Relaxed structures: Co2HfSi2

In Co2HfSi2, one Si atom in 10 was replaced by In or Bi. All runs used one cell of 25 atoms, in which the atoms and the lattice relaxed.

In substituting for Si in Co2HfSi2 (I4/mmm), 1 in 10, relaxed in r2SCAN:
{"group": "I4", "cell": {"a": 8.356, "c": 9.677}, "sites": [["Co", "4b", 0, 0.5, 0.0494], ["Co", "8c", 0.0992, 0.7975, 0.5559], ["Co", "8c", 0.1029, 0.792, 0.0354], ["Hf", "2a", 0, 0, 0.7983], ["Hf", "8c", 0.1033, 0.3111, 0.3048], ["In", "2a", 0, 0, 0.1877], ["Si", "2a", 0, 0, 0.4412], ["Si", "8c", 0.1039, 0.3036, 0.9201], ["Si", "8c", 0.1046, 0.3033, 0.6774]]}

In substituting for Si in Co2HfSi2 (I4/mmm), 1 in 10, relaxed in PBEsol:
{"group": "I4", "cell": {"a": 8.328, "c": 9.66}, "sites": [["Co", "4b", 0, 0.5, 0.0494], ["Co", "8c", 0.0992, 0.7972, 0.5562], ["Co", "8c", 0.1025, 0.7927, 0.0351], ["Hf", "2a", 0, 0, 0.7979], ["Hf", "8c", 0.1033, 0.3106, 0.3048], ["In", "2a", 0, 0, 0.1886], ["Si", "2a", 0, 0, 0.4411], ["Si", "8c", 0.104, 0.3039, 0.9196], ["Si", "8c", 0.105, 0.3036, 0.6777]]}

In substituting for Si in Co2HfSi2 (I4/mmm), 1 in 10, relaxed in HSE06:
{"group": "I4", "cell": {"a": 8.357, "c": 9.605}, "sites": [["Co", "4b", 0, 0.5, 0.0493], ["Co", "8c", 0.0991, 0.7981, 0.556], ["Co", "8c", 0.1032, 0.7919, 0.0352], ["Hf", "2a", 0, 0, 0.7996], ["Hf", "8c", 0.1029, 0.3101, 0.3043], ["In", "2a", 0, 0, 0.1865], ["Si", "2a", 0, 0, 0.4423], ["Si", "8c", 0.1039, 0.3037, 0.9221], ["Si", "8c", 0.1047, 0.3035, 0.6757]]}

In substituting for Si in Co2HfSi2 (I4/mmm), 1 in 10, relaxed in HSE12s:
{"group": "I4", "cell": {"a": 8.364, "c": 9.529}, "sites": [["Co", "4b", 0, 0.5, 0.0493], ["Co", "8c", 0.0991, 0.7983, 0.5562], ["Co", "8c", 0.1033, 0.7916, 0.0349], ["Hf", "2a", 0, 0, 0.8005], ["Hf", "8c", 0.1028, 0.3098, 0.304], ["In", "2a", 0, 0, 0.1854], ["Si", "2a", 0, 0, 0.4433], ["Si", "8c", 0.1041, 0.304, 0.9233], ["Si", "8c", 0.1047, 0.3036, 0.6747]]}

Bi substituting for Si in Co2HfSi2 (I4/mmm), 1 in 10, relaxed in r2SCAN:
{"group": "I4", "cell": {"a": 8.364, "c": 9.768}, "sites": [["Bi", "2a", 0, 0, 0.1888], ["Co", "4b", 0, 0.5, 0.0485], ["Co", "8c", 0.1007, 0.7962, 0.5571], ["Co", "8c", 0.1026, 0.791, 0.0326], ["Hf", "2a", 0, 0, 0.7957], ["Hf", "8c", 0.1045, 0.3137, 0.3068], ["Si", "2a", 0, 0, 0.4505], ["Si", "8c", 0.1038, 0.304, 0.6776], ["Si", "8c", 0.1053, 0.3046, 0.918]]}

Bi substituting for Si in Co2HfSi2 (I4/mmm), 1 in 10, relaxed in PBEsol:
{"group": "I4", "cell": {"a": 8.346, "c": 9.729}, "sites": [["Bi", "2a", 0, 0, 0.189], ["Co", "4b", 0, 0.5, 0.0485], ["Co", "8c", 0.1008, 0.7958, 0.5573], ["Co", "8c", 0.1025, 0.7912, 0.0327], ["Hf", "2a", 0, 0, 0.7957], ["Hf", "8c", 0.1042, 0.3129, 0.3064], ["Si", "2a", 0, 0, 0.4507], ["Si", "8c", 0.1039, 0.3041, 0.6777], ["Si", "8c", 0.1052, 0.3047, 0.9179]]}

Bi substituting for Si in Co2HfSi2 (I4/mmm), 1 in 10, relaxed in HSE06:
{"group": "I4", "cell": {"a": 8.347, "c": 9.718}, "sites": [["Bi", "2a", 0, 0, 0.1882], ["Co", "4b", 0, 0.5, 0.0484], ["Co", "8c", 0.1006, 0.7969, 0.5575], ["Co", "8c", 0.1024, 0.7921, 0.0322], ["Hf", "2a", 0, 0, 0.7968], ["Hf", "8c", 0.1045, 0.3124, 0.3066], ["Si", "2a", 0, 0, 0.4506], ["Si", "8c", 0.1042, 0.3047, 0.6761], ["Si", "8c", 0.1057, 0.3055, 0.9194]]}

Bi substituting for Si in Co2HfSi2 (I4/mmm), 1 in 10, relaxed in HSE12s:
{"group": "I4", "cell": {"a": 8.351, "c": 9.648}, "sites": [["Bi", "2a", 0, 0, 0.1876], ["Co", "4b", 0, 0.5, 0.0485], ["Co", "8c", 0.1005, 0.7972, 0.5578], ["Co", "8c", 0.1024, 0.7922, 0.0318], ["Hf", "2a", 0, 0, 0.7976], ["Hf", "8c", 0.1044, 0.3128, 0.3066], ["Si", "2a", 0, 0, 0.4516], ["Si", "8c", 0.1044, 0.3049, 0.6751], ["Si", "8c", 0.106, 0.306, 0.9204]]}
